Computed properties of Zr3PtNiAgAl3 (P-6)

Zr3PtNiAgAl3 was built from Zr3PtNiCuAl3 (P-6) by replacing Cu by Ag.

r2SCAN: meta-GGA DFT (our DFT code), gave the structure
HSE06: hybrid DFT (our DFT code), relaxed for itself
PBEsol: plane-wave DFT (our DFT code), relaxed for itself
MACE-MPA-0: machine-learned potential, relaxed for itself

Computing times, on virtual CPUs of a shared AMD EPYC server
Method | k-points | One run
r2SCAN (our DFT code) | 5×5×8 | 52 s on 1 CPU
r2SCAN (VASP) | 5×5×8 | not given
PBEsol (our DFT code) | 5×5×8 | 31 s on 1 CPU
mBEEF (VASP) | 5×5×8 | not given
MS2 (GPAW) | 5×5×8 | not given
HSE06 (our DFT code) | 5×5×8 | 80 s on 4 CPUs
HISS (our DFT code) | 5×5×8 | 84 s on 4 CPUs
MACE-MPA-0 | n/a | under 1 s on 1 CPU
PBEsol+DMFT (w2dynamics) | 8×6×6 | not given
One run is the wall time to compute the 9-atom cell from scratch, at fixed geometry with those k-points, plus any analysis of its bands, orbitals and charges, which differs between methods. DMFT's k-points and times are for primitive cells, which can have fewer atoms, and one run covers its bands and all the iterations of its loop.

The properties listed below are for a state with no moment on Ni. HSE06 tends to make a metal's bands too wide and its moments too large, so a GGA is often nearer to measurement. The density of states is a broadened average over interpolated bands, and can be 20% or more from the value at the Fermi level itself.

Property | r2SCAN | HSE06 | PBEsol | MACE-MPA-0
Formation energy (eV/atom) | −0.713 | −0.730 | −0.679 | −0.659
Volume per atom (Å³) | 17.43 | 17.39 | 17.10 | 17.62
Bulk modulus (GPa) | 142 | 141 | 144 | 127
Density of states at E_F (states/eV per atom) | 0.55 | 0.41 | 0.60 | n/a
Shear modulus (GPa) | 59 | 62 | 53 | 43
Debye temperature from elasticity (K) | 358 | 367 | 340 | 307
Highest phonon at Γ (cm⁻¹) | n/a | 340 | 334 | 308

It has no band gap in r2SCAN. It has none in HSE06 or HISS either. The force field EAM has no result, as it relaxes the crystal to another structure. Dynamical mean-field theory (PBEsol+DMFT in w2dynamics; U = 8.5 eV and J = 0.93 eV on Ni d) describes the paramagnet at 600 K. Such results depend on U and J. The paramagnet is a Fermi liquid. It has a mass enhancement of 1.0 and no large unscreened d moment.

At 0 K, PBEsol finds no imaginary vibration at the zone centre.

data_Zr3PtNiAgAl3
_symmetry_space_group_name_H-M 'P-6'
_symmetry_Int_Tables_number 174
_cell_length_a 6.77
_cell_length_b 6.77
_cell_length_c 3.951
_cell_angle_alpha 90
_cell_angle_beta 90
_cell_angle_gamma 120
loop_
_atom_site_label
_atom_site_fract_x
_atom_site_fract_y
_atom_site_fract_z
Al1 0.2352 0.2377 0.5
Ni1 0 0 0
Ag1 0.6667 0.3333 0.5
Zr1 0.0097 0.405 0
Pt1 0.3333 0.6667 0.5